Crystal record: Ga2AlBAs4 (P-42m)

The starting structure is that of GaAs (F-43m), with 1/4 of the Ga replaced by B and 1/4 of the Ga replaced by Al in one ordered arrangement.

The geometry is from r2SCAN (VASP, 520 eV cutoff) under symmetry constraints. Values from the hybrid HSE06 (VASP) and PBEsol (VASP) follow a separate relaxation.

Computing times, on virtual CPUs of a shared AMD EPYC server
Method | k-points | One run
r2SCAN (VASP) | 5×5×5 | not given
PBEsol (VASP) | 5×5×5 | not given
MS2 (GPAW) | 5×5×5 | 4 min on 2 CPUs
SCAN+rVV10 (VASP) | 5×5×5 | not given
HSEsol (VASP) | 3×3×3 | not given
HSE06 (VASP) | 3×3×3 | not given
One run is the wall time to compute the 8-atom cell from scratch, at fixed geometry with those k-points, plus any analysis of its bands, orbitals and charges, which differs between methods. Semilocal runs correct the energies, forces and stresses of HSE06 (VASP) for a coarse k-mesh, and a single run's time leaves them out.

The thermal expansion is from quasi-harmonic theory to first order, for the perfect crystal. Against 74 measured crystals, r2SCAN's mean coefficient was typically 10% off, and one time in ten 30% or more. PBEsol's was no worse, at 9% and 21%. The phonons were computed in supercells, with k-meshes of their own. The learned potential's expansion is only a rough guide: typically 10% off PBEsol's, and at times a third or more. The HSE06 k-mesh is coarse, which can put its gap about 0.05 eV off.

data_Ga2AlBAs4
_symmetry_space_group_name_H-M 'P-42m'
_symmetry_Int_Tables_number 111
_cell_length_a 5.471
_cell_length_b 5.471
_cell_length_c 5.432
_cell_angle_alpha 90
_cell_angle_beta 90
_cell_angle_gamma 90
loop_
_atom_site_label
_atom_site_fract_x
_atom_site_fract_y
_atom_site_fract_z
B1 0 0 0
Al1 0.5 0.5 0
Ga1 0 0.5 0.5
As1 0.2292 0.2292 0.2279

Method | Band gap (eV) | Formation energy (eV/atom) | Volume per atom (Å³) | Mean linear thermal expansion coefficient at 300 K (10⁻⁶/K)
r2SCAN | 0.79 | −0.287 | 20.33 | 5.54
HSE06 | 1.22 | −0.296 | 20.28 | n/a
PBEsol | 0.52 | −0.156 | 20.23 | 5.24

In r2SCAN the gap is indirect; the valence edge is mainly As p.

At 0 K, r2SCAN finds no imaginary vibration at the zone centre.